Relaxed structures: Co4GeSi3

Biaxial strain was applied to Co4GeSi3 in the (10-10) plane. Positive strain is tensile. Indices refer to the conventional cell of the ordered crystal (R3). On the cubic axes of the simpler crystal in which Si and Ge aren't told apart, (10-10) is of the type {211}. The atoms and the rest of the lattice relaxed, so that the only stress is the imposed one.

Co4GeSi3 (R3), -1% biaxial strain in the (10-10) plane, relaxed in PBEsol (VASP):
8
Lattice="0.0002 -2.5463 3.6418 -3.0967 -2.5442 -1.8196 3.0965 -2.5442 -1.8193" pbc="T T T"
Co -0.67 -4.201 -2.207
Si 1.565 -3.416 -1.585
Si -2.131 -3.414 -0.59
Ge -0.002 -5.012 0.001
Co 0.002 -2.684 0.005
Co 2.214 -4.195 0.516
Co -1.544 -4.202 1.7
Si 0.565 -3.415 2.173

Co4GeSi3 (R3), -2% biaxial strain in the (10-10) plane, relaxed in PBEsol (VASP):
8
Lattice="0.0008 -2.5215 3.674 -3.0657 -2.5181 -1.8353 3.0649 -2.5181 -1.8338" pbc="T T T"
Co -0.662 -4.16 -2.218
Si 1.546 -3.382 -1.601
Si -2.11 -3.38 -0.596
Ge -0.004 -4.963 0.002
Co 0.005 -2.653 0.008
Co 2.186 -4.148 0.521
Co -1.525 -4.163 1.713
Si 0.564 -3.382 2.19

Co4GeSi3 (R3), -3% biaxial strain in the (10-10) plane, relaxed in PBEsol (VASP):
8
Lattice="0.0021 -2.4963 3.7086 -3.0351 -2.4921 -1.853 3.033 -2.4921 -1.8495" pbc="T T T"
Co -0.654 -4.119 -2.23
Si 1.528 -3.347 -1.619
Si -2.09 -3.345 -0.602
Ge -0.007 -4.915 0.002
Co 0.007 -2.622 0.011
Co 2.16 -4.102 0.526
Co -1.506 -4.124 1.728
Si 0.562 -3.349 2.208

Co4GeSi3 (R3), -3% biaxial strain in the (10-10) plane, other dimensions held, relaxed in PBEsol (VASP):
8
Lattice="0 -2.4935 3.6118 -3.034 -2.4935 -1.8059 3.034 -2.4935 -1.8059" pbc="T T T"
Co -0.646 -4.12 -2.181
Si 1.531 -3.348 -1.58
Si -2.09 -3.347 -0.582
Ge -0.005 -4.909 -0.002
Co 0.005 -2.619 0.006
Co 2.157 -4.11 0.515
Co -1.512 -4.121 1.672
Si 0.56 -3.348 2.152
